Computed properties of CoCu (P-3m1)

The starting structure is that of Co (Fm-3m), with 1/2 of the Co replaced by Cu in one ordered arrangement.

Method
We optimised the atoms and lattice with plane-wave PBE in GPAW, keeping the symmetry. We then ran all-electron LDA (FLEUR) on the result. For comparison we relaxed it with the machine-learned potential MACE-MPA-0.

Computing times, on virtual CPUs of a shared server
Method | k-points | One run
PBE (GPAW) | 17×17×3 | 3.4 min on 8 CPUs
LDA (FLEUR) | 17×17×3 | not given
MACE-MPA-0 | n/a | under 1 s on 1 CPU
One run is the wall time to compute the 6-atom cell from scratch, at fixed geometry with those k-points, plus any analysis of its bands, orbitals and charges, which differs between methods.

The density of states is a broadened average over interpolated bands, and can be 20% or more from the value at the Fermi level itself. Bulk CoCu was computed with parallel spins. At its relaxed geometry under PBE, the lower of two antiparallel starts ends within 15 meV per magnetic atom, so the true order is left open.

Properties
Property | Method and value
Formation energy (eV/atom) | PBE gives 0.049, MACE-MPA-0 gives 0.038
Bulk modulus (GPa) | MACE-MPA-0 gives 152
Density of states within 0.4 eV of E_F (states/eV per atom) | PBE gives 0.77, LDA gives 0.84

Stability
At 0 K, MACE-MPA-0 finds no imaginary vibration at the zone centre. In PBE it is unstable against its elements.

Structure
The crystal is trigonal (P-3m1). Its primitive cell in POSCAR format:
CoCu
1.0
2.5211 0 0
-1.2606 2.1834 0
0 0 12.503
Co Cu
3 3
Direct
0.3333 0.6667 0.6596
0 0 0.5
0.6667 0.3333 0.3404
0 0 0
0.6667 0.3333 0.8292
0.3333 0.6667 0.1708